Relaxed structures: MnFeCo2Ni4

Biaxial strain was applied to MnFeCo2Ni4 in the (010) plane. Positive strain is tensile. Indices refer to the conventional cell of the ordered crystal (Pmm2). On the tetragonal axes of the simpler crystal in which Co and Ni aren't told apart, (010) is of the type {100}. The atoms and the rest of the lattice relaxed, so that the only stress is the imposed one.

MnFeCo2Ni4 (Pmm2), spin-polarized, relaxed in PBE (VASP):
{"group": "Pmm2", "cell": {"a": 3.553, "b": 3.565, "c": 7.103}, "sites": [["Co", "1b", 0, 0.5, 0.742], ["Co", "1d", 0.5, 0.5, 0.5013], ["Fe", "1a", 0, 0, 0.5015], ["Mn", "1a", 0, 0, 0.9996], ["Ni", "1b", 0, 0.5, 0.2541], ["Ni", "1c", 0.5, 0, 0.2542], ["Ni", "1c", 0.5, 0, 0.748], ["Ni", "1d", 0.5, 0.5, 0.9994]]}

MnFeCo2Ni4 (Pmm2), -0.5% biaxial strain in the (010) plane, spin-polarized, relaxed in PBE (VASP):
{"group": "Pmm2", "cell": {"a": 3.535, "b": 3.586, "c": 7.067}, "sites": [["Co", "1b", 0, 0.5, 0.7421], ["Co", "1d", 0.5, 0.5, 0.5015], ["Fe", "1a", 0, 0, 0.5016], ["Mn", "1a", 0, 0, 0.9995], ["Ni", "1b", 0, 0.5, 0.254], ["Ni", "1c", 0.5, 0, 0.2541], ["Ni", "1c", 0.5, 0, 0.748], ["Ni", "1d", 0.5, 0.5, 0.9993]]}

MnFeCo2Ni4 (Pmm2), +0.5% biaxial strain in the (010) plane, spin-polarized, relaxed in PBE (VASP):
{"group": "Pmm2", "cell": {"a": 3.543, "b": 3.57, "c": 7.139}, "sites": [["Co", "1c", 0.5, 0, 0.2581], ["Co", "1d", 0.5, 0.5, 0.499], ["Fe", "1a", 0, 0, 0.4985], ["Mn", "1a", 0, 0, 0.0003], ["Ni", "1b", 0, 0.5, 0.2521], ["Ni", "1b", 0, 0.5, 0.7458], ["Ni", "1c", 0.5, 0, 0.7458], ["Ni", "1d", 0.5, 0.5, 0.0005]]}

MnFeCo2Ni4 (Pmm2), +1% biaxial strain in the (010) plane, spin-polarized, relaxed in PBE (VASP):
{"group": "Pmm2", "cell": {"a": 3.521, "b": 3.588, "c": 7.174}, "sites": [["Co", "1c", 0.5, 0, 0.2581], ["Co", "1d", 0.5, 0.5, 0.4992], ["Fe", "1a", 0, 0, 0.4984], ["Mn", "1a", 0, 0, 0.0003], ["Ni", "1b", 0, 0.5, 0.2521], ["Ni", "1b", 0, 0.5, 0.7457], ["Ni", "1c", 0.5, 0, 0.7458], ["Ni", "1d", 0.5, 0.5, 0.0004]]}

MnFeCo2Ni4 (Pmm2), +1% biaxial strain in the (010) plane, other dimensions held, spin-polarized, relaxed in PBE (VASP):
{"group": "Pmm2", "cell": {"a": 3.565, "b": 3.588, "c": 7.174}, "sites": [["Co", "1c", 0.5, 0, 0.2585], ["Co", "1d", 0.5, 0.5, 0.4989], ["Fe", "1a", 0, 0, 0.4985], ["Mn", "1a", 0, 0, 0.0003], ["Ni", "1b", 0, 0.5, 0.2523], ["Ni", "1b", 0, 0.5, 0.7455], ["Ni", "1c", 0.5, 0, 0.7455], ["Ni", "1d", 0.5, 0.5, 0.0005]]}
